Relaxed structures: LiH3O2

Biaxial strain was applied to LiH3O2 in the (001) plane. Positive strain is tensile. The atoms and the rest of the lattice relaxed, so that the only stress is the imposed one.

LiH3O2 (C2/m), relaxed in HSE06+D3 (VASP):
{"group": "C2/m", "cell": {"a": 7.271, "b": 8.193, "c": 3.114, "beta": 109.81}, "sites": [["H", "4i", 0.2366, 0, 0.8152], ["H", "8j", 0.1134, 0.3677, 0.643], ["Li", "4g", 0, 0.1519, 0], ["O", "4h", 0, 0.2928, 0.5], ["O", "4i", 0.2164, 0, 0.1063]]}

LiH3O2 (C2/m), relaxed in rev-vdW-DF2 (VASP):
{"group": "C2/m", "cell": {"a": 7.367, "b": 8.286, "c": 3.156, "beta": 110.15}, "sites": [["H", "4i", 0.237, 0, 0.8154], ["H", "8j", 0.114, 0.3687, 0.6439], ["Li", "4g", 0, 0.1531, 0], ["O", "4h", 0, 0.293, 0.5], ["O", "4i", 0.2159, 0, 0.1056]]}

LiH3O2 (C2/m), relaxed in r2SCAN+D3(BJ) (VASP):
{"group": "C2/m", "cell": {"a": 7.166, "b": 8.168, "c": 3.092, "beta": 108.64}, "sites": [["H", "4i", 0.241, 0, 0.8026], ["H", "8j", 0.1136, 0.3691, 0.6499], ["Li", "4g", 0, 0.1522, 0], ["O", "4h", 0, 0.2936, 0.5], ["O", "4i", 0.2169, 0, 0.0938]]}

LiH3O2 (C2/m), relaxed in LDA (SIESTA):
{"group": "C2/m", "cell": {"a": 7.037, "b": 8.153, "c": 2.982, "beta": 109.12}, "sites": [["H", "4i", 0.2385, 0, 0.7714], ["H", "8j", 0.1193, 0.376, 0.6683], ["Li", "4g", 0, 0.1564, 0], ["O", "4h", 0, 0.2969, 0.5], ["O", "4i", 0.2196, 0, 0.0882]]}

LiH3O2 (C2/m), -1.5% biaxial strain in the (001) plane, relaxed in HSE06+D3 (VASP):
{"group": "C2/m", "cell": {"a": 7.162, "b": 8.069, "c": 3.141, "beta": 108.5}, "sites": [["H", "4i", 0.2411, 0, 0.8148], ["H", "8j", 0.1135, 0.368, 0.6452], ["Li", "4g", 0, 0.1526, 0], ["O", "4h", 0, 0.2922, 0.5], ["O", "4i", 0.2181, 0, 0.1016]]}

LiH3O2 (C2/m), -1.5% biaxial strain in the (001) plane, relaxed in rev-vdW-DF2 (VASP):
{"group": "C2/m", "cell": {"a": 7.257, "b": 8.162, "c": 3.182, "beta": 108.84}, "sites": [["H", "4i", 0.2417, 0, 0.8156], ["H", "8j", 0.1142, 0.369, 0.6458], ["Li", "4g", 0, 0.1537, 0], ["O", "4h", 0, 0.2923, 0.5], ["O", "4i", 0.2177, 0, 0.1014]]}

LiH3O2 (C2/m), -1.5% biaxial strain in the (001) plane, relaxed in r2SCAN+D3(BJ) (VASP):
{"group": "C2/m", "cell": {"a": 7.057, "b": 8.049, "c": 3.114, "beta": 107.44}, "sites": [["H", "4i", 0.2458, 0, 0.8019], ["H", "8j", 0.1137, 0.3694, 0.6523], ["Li", "4g", 0, 0.153, 0], ["O", "4h", 0, 0.293, 0.5], ["O", "4i", 0.2189, 0, 0.0893]]}

LiH3O2 (C2/m), -1.5% biaxial strain in the (001) plane, relaxed in LDA (SIESTA):
{"group": "C2/m", "cell": {"a": 6.932, "b": 8.03, "c": 3.012, "beta": 107.76}, "sites": [["H", "4i", 0.2441, 0, 0.7743], ["H", "8j", 0.1192, 0.3759, 0.67], ["Li", "4g", 0, 0.1567, 0], ["O", "4h", 0, 0.296, 0.5], ["O", "4i", 0.2215, 0, 0.0851]]}

LiH3O2 (C2/m), -0.75% biaxial strain in the (001) plane, relaxed in HSE06+D3 (VASP):
{"group": "C2/m", "cell": {"a": 7.216, "b": 8.131, "c": 3.128, "beta": 109.15}, "sites": [["H", "4i", 0.2388, 0, 0.8148], ["H", "8j", 0.1134, 0.3679, 0.6444], ["Li", "4g", 0, 0.1522, 0], ["O", "4h", 0, 0.2926, 0.5], ["O", "4i", 0.2172, 0, 0.1035]]}

LiH3O2 (C2/m), -0.75% biaxial strain in the (001) plane, relaxed in rev-vdW-DF2 (VASP):
{"group": "C2/m", "cell": {"a": 7.312, "b": 8.224, "c": 3.169, "beta": 109.5}, "sites": [["H", "4i", 0.2393, 0, 0.8153], ["H", "8j", 0.1141, 0.3688, 0.6449], ["Li", "4g", 0, 0.1534, 0], ["O", "4h", 0, 0.2926, 0.5], ["O", "4i", 0.2168, 0, 0.1034]]}

LiH3O2 (C2/m), -0.75% biaxial strain in the (001) plane, relaxed in r2SCAN+D3(BJ) (VASP):
{"group": "C2/m", "cell": {"a": 7.11, "b": 8.11, "c": 3.101, "beta": 108.04}, "sites": [["H", "4i", 0.2439, 0, 0.8027], ["H", "8j", 0.1136, 0.3689, 0.651], ["Li", "4g", 0, 0.152, 0], ["O", "4h", 0, 0.2929, 0.5], ["O", "4i", 0.2181, 0, 0.0918]]}

LiH3O2 (C2/m), -0.75% biaxial strain in the (001) plane, relaxed in LDA (SIESTA):
{"group": "C2/m", "cell": {"a": 6.984, "b": 8.091, "c": 2.997, "beta": 108.45}, "sites": [["H", "4i", 0.2412, 0, 0.7726], ["H", "8j", 0.1192, 0.3759, 0.6694], ["Li", "4g", 0, 0.1565, 0], ["O", "4h", 0, 0.2964, 0.5], ["O", "4i", 0.2205, 0, 0.0865]]}

LiH3O2 (C2/m), +0.75% biaxial strain in the (001) plane, relaxed in HSE06+D3 (VASP):
{"group": "C2/m", "cell": {"a": 7.324, "b": 8.254, "c": 3.103, "beta": 110.46}, "sites": [["H", "4i", 0.2345, 0, 0.8157], ["H", "8j", 0.1133, 0.3676, 0.6419], ["Li", "4g", 0, 0.1516, 0], ["O", "4h", 0, 0.2931, 0.5], ["O", "4i", 0.2156, 0, 0.1088]]}

LiH3O2 (C2/m), +0.75% biaxial strain in the (001) plane, relaxed in rev-vdW-DF2 (VASP):
{"group": "C2/m", "cell": {"a": 7.422, "b": 8.348, "c": 3.145, "beta": 110.8}, "sites": [["H", "4i", 0.2349, 0, 0.8156], ["H", "8j", 0.1139, 0.3686, 0.6427], ["Li", "4g", 0, 0.1528, 0], ["O", "4h", 0, 0.2934, 0.5], ["O", "4i", 0.2151, 0, 0.1079]]}

LiH3O2 (C2/m), +0.75% biaxial strain in the (001) plane, relaxed in r2SCAN+D3(BJ) (VASP):
{"group": "C2/m", "cell": {"a": 7.215, "b": 8.233, "c": 3.085, "beta": 109.53}, "sites": [["H", "4i", 0.2374, 0, 0.8014], ["H", "8j", 0.1139, 0.3696, 0.6496], ["Li", "4g", 0, 0.1533, 0], ["O", "4h", 0, 0.2945, 0.5], ["O", "4i", 0.2153, 0, 0.0946]]}

LiH3O2 (C2/m), +0.75% biaxial strain in the (001) plane, relaxed in LDA (SIESTA):
{"group": "C2/m", "cell": {"a": 7.088, "b": 8.213, "c": 2.97, "beta": 109.78}, "sites": [["H", "4i", 0.2364, 0, 0.7704], ["H", "8j", 0.1193, 0.376, 0.6675], ["Li", "4g", 0, 0.1562, 0], ["O", "4h", 0, 0.2973, 0.5], ["O", "4i", 0.2187, 0, 0.0894]]}

LiH3O2 (C2/m), +1.5% biaxial strain in the (001) plane, relaxed in HSE06+D3 (VASP):
{"group": "C2/m", "cell": {"a": 7.378, "b": 8.315, "c": 3.093, "beta": 111.15}, "sites": [["H", "4i", 0.2322, 0, 0.8154], ["H", "8j", 0.1133, 0.3676, 0.641], ["Li", "4g", 0, 0.1515, 0], ["O", "4h", 0, 0.2936, 0.5], ["O", "4i", 0.2146, 0, 0.1106]]}

LiH3O2 (C2/m), +1.5% biaxial strain in the (001) plane, relaxed in rev-vdW-DF2 (VASP):
{"group": "C2/m", "cell": {"a": 7.477, "b": 8.411, "c": 3.134, "beta": 111.5}, "sites": [["H", "4i", 0.2326, 0, 0.8154], ["H", "8j", 0.1139, 0.3685, 0.6418], ["Li", "4g", 0, 0.1526, 0], ["O", "4h", 0, 0.2938, 0.5], ["O", "4i", 0.2143, 0, 0.1099]]}

LiH3O2 (C2/m), +1.5% biaxial strain in the (001) plane, relaxed in r2SCAN+D3(BJ) (VASP):
{"group": "C2/m", "cell": {"a": 7.269, "b": 8.294, "c": 3.079, "beta": 110.18}, "sites": [["H", "4i", 0.2357, 0, 0.8024], ["H", "8j", 0.1138, 0.3694, 0.6484], ["Li", "4g", 0, 0.1529, 0], ["O", "4h", 0, 0.2948, 0.5], ["O", "4i", 0.2145, 0, 0.0967]]}

LiH3O2 (C2/m), +1.5% biaxial strain in the (001) plane, relaxed in LDA (SIESTA):
{"group": "C2/m", "cell": {"a": 7.14, "b": 8.274, "c": 2.957, "beta": 110.49}, "sites": [["H", "4i", 0.2342, 0, 0.77], ["H", "8j", 0.1193, 0.3759, 0.6663], ["Li", "4g", 0, 0.1561, 0], ["O", "4h", 0, 0.2977, 0.5], ["O", "4i", 0.2179, 0, 0.0916]]}

LiH3O2 (C2/m), +1.5% biaxial strain in the (001) plane, other dimensions held, relaxed in HSE06+D3 (VASP):
{"group": "C2/m", "cell": {"a": 7.379, "b": 8.315, "c": 3.12, "beta": 110.08}, "sites": [["H", "4i", 0.2351, 0, 0.8242], ["H", "8j", 0.1124, 0.3674, 0.6373], ["Li", "4g", 0, 0.1513, 0], ["O", "4h", 0, 0.2936, 0.5], ["O", "4i", 0.2153, 0, 0.1148]]}

LiH3O2 (C2/m), +1.5% biaxial strain in the (001) plane, other dimensions held, relaxed in rev-vdW-DF2 (VASP):
{"group": "C2/m", "cell": {"a": 7.478, "b": 8.411, "c": 3.162, "beta": 110.42}, "sites": [["H", "4i", 0.2357, 0, 0.8243], ["H", "8j", 0.113, 0.3684, 0.6381], ["Li", "4g", 0, 0.1525, 0], ["O", "4h", 0, 0.2939, 0.5], ["O", "4i", 0.215, 0, 0.1142]]}

LiH3O2 (C2/m), +1.5% biaxial strain in the (001) plane, other dimensions held, relaxed in r2SCAN+D3(BJ) (VASP):
{"group": "C2/m", "cell": {"a": 7.27, "b": 8.294, "c": 3.096, "beta": 108.89}, "sites": [["H", "4i", 0.2386, 0, 0.8103], ["H", "8j", 0.1128, 0.3695, 0.6443], ["Li", "4g", 0, 0.1526, 0], ["O", "4h", 0, 0.2952, 0.5], ["O", "4i", 0.2153, 0, 0.1017]]}

LiH3O2 (C2/m), +1.5% biaxial strain in the (001) plane, other dimensions held, relaxed in LDA (SIESTA):
{"group": "C2/m", "cell": {"a": 7.141, "b": 8.274, "c": 2.987, "beta": 109.4}, "sites": [["H", "4i", 0.237, 0, 0.7821], ["H", "8j", 0.1184, 0.3758, 0.6612], ["Li", "4g", 0, 0.1563, 0], ["O", "4h", 0, 0.2978, 0.5], ["O", "4i", 0.2191, 0, 0.0993]]}
